Tetragonal ReAlPb from first principles

ReAlPb was modelled from ReAlSi (P4/nmm) by replacing Si by Pb.

Method
r2SCAN: meta-GGA DFT (VASP), gave the structure
PBEsol: plane-wave DFT (VASP), relaxed for itself
PET-OMAD-S: machine-learned potential, relaxed for itself
WC: plane-wave DFT with the Wu-Cohen GGA (GPAW), at the r2SCAN geometry

Computing times, on virtual CPUs of a shared AMD EPYC server
Method | k-points | One run
r2SCAN (VASP) | 11×11×5 | not given
PBEsol (VASP) | 11×11×5 | not given
WC (GPAW) | 11×11×5 | 1.8 min on 2 CPUs
LAK (VASP) | 11×11×5 | not given
r2SCAN-L (VASP) | 11×11×5 | not given
HSE06 (VASP) | 6×6×3 | not given
PET-OMAD-S | n/a | under 1 s on 1 CPU
One run is the wall time to compute the 6-atom cell from scratch, at fixed geometry with those k-points, plus any analysis of its bands, orbitals and charges, which differs between methods.

An atom moved by 0.9 Å as the cell relaxed, so its bonds may not be those that it was built with. The cell's proportions changed by 31% as it relaxed. A machine-learned potential finds that this structure, once disturbed, distorts and gains at least 78 meV per atom. The density of states is a broadened average over interpolated bands, and can be 20% or more from the value at the Fermi level itself.

Structure
The crystal is tetragonal, P4/nmm (No. 129, origin choice 1), with a = 3.257 Å, c = 10.993 Å. Its sites are Al 2c (0, 1/2, 0.4319); Pb 2c (0, 1/2, 0.1491); Re 2c (1/2, 0, 0.3214).

Properties
Property | Method and value
Formation energy (eV/atom) | r2SCAN gives 0.201, PBEsol gives 0.247, PET-OMAD-S gives 0.267
Volume per atom (Å³) | r2SCAN gives 19.44, PBEsol gives 18.86, PET-OMAD-S gives 18.72
Density of states at E_F (states/eV per atom) | r2SCAN gives 0.58, PBEsol gives 0.63, WC gives 0.65
Highest phonon at Γ (cm⁻¹) | PBEsol gives 358, PET-OMAD-S gives 362

It has no band gap in r2SCAN, and the states at the Fermi level are mainly Re d.

Stability
At 0 K, PBEsol finds almost no stiffness against one strain. In r2SCAN it is unstable against its elements.